Relaxed structures from a DFT study of C on O's site in Y2O3 (Ia-3)

They can include metastable forms and reference structures, such as a clean host or a free molecule. Learned potentials proposed many of the starting structures, and made any amorphous part.

A periodic cell (CO47Y32, net moment 2 μB), relaxed in DD-RSH-CAM:
80
Lattice="0 0 -10.6087 0 10.6087 0 10.6087 0 0" pbc="T T T"
Y 7.939 2.29 -10.595
Y 10.606 5.324 -10.592
O 3.82 1.381 -9.577
O 6.782 3.92 -9.559
O 1.479 6.695 -9.563
O 9.126 9.222 -9.576
O 9.563 1.479 -9.223
O 1.04 3.822 -9.226
O 6.351 6.778 -9.229
O 4.259 9.116 -9.238
O 6.683 1.038 -9.139
O 3.919 4.255 -9.13
O 9.22 6.354 -9.119
O 1.383 9.557 -9.129
Y 5.316 2.651 -8.325
Y 10.605 7.948 -8.317
Y 2.304 5.316 -7.967
Y 7.611 5.293 -7.954
Y 3.014 10.597 -7.967
Y 8.29 10.597 -7.976
Y 0.011 2.638 -7.6
Y 5.304 7.948 -7.615
O 1.406 1.043 -6.799
O 9.236 4.242 -6.775
O 3.926 6.346 -6.79
O 6.685 9.545 -6.798
O 4.315 1.451 -6.73
O 6.359 3.809 -6.685
O 1.047 6.794 -6.687
O 9.528 9.088 -6.715
O 9.116 1.354 -6.38
O 1.513 3.94 -6.387
O 6.791 6.677 -6.363
O 3.825 9.213 -6.361
Y 2.77 2.381 -5.399
Y 10.574 10.526 -5.374
Y 7.978 2.986 -5.292
Y 0.017 5.283 -5.29
Y 5.328 5.312 -5.303
Y 2.661 7.601 -5.308
Y 7.943 8.283 -5.308
Y 5.314 10.593 -5.311
O 6.797 1.374 -4.256
O 3.867 3.94 -4.274
O 9.131 6.677 -4.264
O 1.491 9.24 -4.266
C 0.963 1.626 -3.988
O 9.548 3.842 -3.886
O 4.261 6.787 -3.921
O 6.35 9.113 -3.924
O 3.935 1.044 -3.849
O 6.698 4.254 -3.821
O 1.39 6.355 -3.822
O 9.211 9.52 -3.844
Y 5.313 2.646 -3.007
Y 0.002 7.957 -3.005
Y 2.999 5.29 -2.657
Y 8.299 5.32 -2.655
Y 7.622 10.605 -2.66
Y 2.324 10.602 -2.645
Y 5.302 7.953 -2.304
Y 10.541 2.71 -2.203
O 6.68 6.355 -1.486
O 3.913 9.562 -1.492
O 9.191 1.047 -1.435
O 6.341 1.477 -1.387
O 4.254 3.818 -1.39
O 1.375 4.296 -1.444
O 9.557 6.8 -1.383
O 1.055 9.124 -1.387
O 1.472 1.394 -1.066
O 3.817 6.684 -1.052
O 6.784 9.223 -1.054
O 9.095 3.944 -1.013
Y 2.649 3.009 -0.002
Y 5.302 5.303 -0.005
Y 7.95 7.606 -0.002
Y 2.65 8.301 -0.004
Y 5.302 10.605 -0.011
Y 10.605 10.605 -0.005

A periodic cell (CO47Y32, charge -1, net moment 1 μB), relaxed in DD-RSH-CAM:
80
Lattice="0 0 -10.6087 0 10.6087 0 10.6087 0 0" pbc="T T T"
Y 7.944 2.295 -10.601
Y 2.643 3.01 -10.604
Y 10.599 5.322 -10.599
O 3.831 1.385 -9.576
O 6.773 3.921 -9.552
O 1.479 6.695 -9.567
O 9.121 9.22 -9.571
O 9.554 1.485 -9.225
O 1.036 3.834 -9.226
O 6.35 6.779 -9.228
O 4.264 9.114 -9.246
O 6.684 1.038 -9.137
O 3.918 4.256 -9.124
O 9.214 6.357 -9.117
O 1.387 9.548 -9.138
Y 5.313 2.643 -8.315
Y -0.001 7.954 -8.313
Y 2.297 5.313 -7.964
Y 7.608 5.294 -7.951
Y 3.016 10.601 -7.976
Y 8.306 10.601 -7.962
Y 0.009 2.64 -7.615
Y 5.303 7.949 -7.614
O 1.399 1.051 -6.883
O 9.23 4.25 -6.777
O 3.929 6.341 -6.796
O 6.688 9.544 -6.803
O 4.318 1.432 -6.73
O 6.359 3.81 -6.684
O 1.047 6.783 -6.689
O 9.531 9.084 -6.726
O 9.12 1.374 -6.378
O 1.497 3.937 -6.389
O 6.791 6.681 -6.363
O 3.826 9.208 -6.361
Y 2.71 2.334 -5.362
Y 7.981 2.992 -5.288
Y 0.016 5.268 -5.281
Y 5.321 5.301 -5.303
Y 2.655 7.59 -5.307
Y 7.968 8.297 -5.313
Y 0.029 10.582 -5.337
Y 5.318 10.599 -5.311
O 6.813 1.374 -4.258
O 3.87 3.936 -4.272
O 9.133 6.682 -4.266
O 1.485 9.176 -4.272
C 1.025 1.583 -3.95
O 9.518 3.863 -3.887
O 4.262 6.782 -3.925
O 6.355 9.111 -3.927
O 3.982 1.03 -3.835
O 6.689 4.259 -3.819
O 1.391 6.33 -3.824
O 9.213 9.521 -3.836
Y 5.311 2.64 -3.016
Y 0.006 7.96 -3.014
Y 2.283 0.052 -2.7
Y 2.998 5.274 -2.661
Y 8.297 5.318 -2.652
Y 7.632 10.603 -2.661
Y 5.293 7.96 -2.31
Y 10.58 2.691 -2.221
O 6.671 6.359 -1.48
O 3.917 9.56 -1.494
O 9.184 1.04 -1.429
O 6.345 1.481 -1.39
O 4.26 3.812 -1.386
O 1.388 4.31 -1.426
O 9.55 6.805 -1.381
O 1.035 9.13 -1.392
O 3.815 6.682 -1.053
O 6.783 9.224 -1.054
O 1.465 1.398 -0.994
O 9.062 3.974 -0.995
Y 5.298 0.001 -0.024
Y 10.605 -0.001 -0.009
Y 5.296 5.304 -0.003
Y 7.949 7.612 -0.003
Y 2.64 8.315 -0.028

A periodic cell (CO47Y32, charge -2), relaxed in DD-RSH-CAM:
80
Lattice="0 0 -10.6087 0 10.6087 0 10.6087 0 0" pbc="T T T"
Y 2.633 3.003 -10.604
O 3.843 1.386 -9.575
O 1.477 6.691 -9.572
O 9.124 9.215 -9.578
O 6.776 3.922 -9.546
O 9.556 1.486 -9.231
O 1.031 3.834 -9.229
O 6.351 6.778 -9.224
O 4.27 9.109 -9.238
O 6.689 1.04 -9.139
O 3.923 4.257 -9.122
O 9.214 6.354 -9.118
O 1.393 9.534 -9.14
Y 5.313 2.636 -8.308
Y 10.607 7.958 -8.308
Y 2.297 5.313 -7.969
Y 3.018 10.605 -7.972
Y 8.309 10.598 -7.963
Y 7.612 5.295 -7.946
Y 0.011 2.636 -7.601
Y 5.305 7.952 -7.607
O 1.397 1.042 -6.933
O 9.23 4.258 -6.772
O 3.931 6.343 -6.799
O 6.684 9.544 -6.805
O 4.321 1.421 -6.735
O 6.366 3.811 -6.681
O 1.049 6.787 -6.69
O 9.516 9.081 -6.738
O 9.076 1.382 -6.417
O 1.505 3.962 -6.418
O 6.789 6.678 -6.359
O 3.826 9.202 -6.358
Y 0.045 0.058 -5.291
Y 2.633 2.323 -5.319
Y 7.999 2.99 -5.279
Y 0.026 5.248 -5.271
Y 5.311 5.292 -5.302
Y 2.646 7.595 -5.302
Y 7.981 8.304 -5.317
Y 5.311 10.606 -5.31
O 6.817 1.378 -4.259
O 3.868 3.939 -4.265
O 9.14 6.693 -4.271
O 1.484 9.161 -4.274
C 1.02 1.58 -3.97
O 9.477 3.915 -3.874
O 4.261 6.78 -3.924
O 6.355 9.11 -3.926
O 4.014 1.016 -3.824
O 6.676 4.264 -3.818
O 1.393 6.324 -3.821
O 9.201 9.517 -3.829
Y 5.304 2.636 -3.018
Y 0.01 7.973 -3.023
Y 2.263 0.083 -2.719
Y 2.994 5.259 -2.663
Y 7.637 10.607 -2.665
Y 8.295 5.323 -2.649
Y 0.006 2.647 -2.302
Y 5.289 7.964 -2.309
O 6.665 6.366 -1.472
O 3.945 9.541 -1.464
O 9.182 1.032 -1.431
O 6.348 1.481 -1.389
O 4.266 3.808 -1.379
O 1.392 4.307 -1.43
O 9.549 6.807 -1.384
O 1.033 9.12 -1.387
O 3.814 6.671 -1.051
O 6.795 9.223 -1.054
O 9.055 3.979 -0.992
O 1.472 1.389 -0.934
Y 0.006 0.004 -0.012
Y 7.959 2.3 -0.002
Y 5.298 5.298 -0.003
Y 10.596 5.306 -0.004
Y 7.955 7.61 -0.003
Y 2.641 8.316 -0.032
Y 5.302 10.607 -0.022
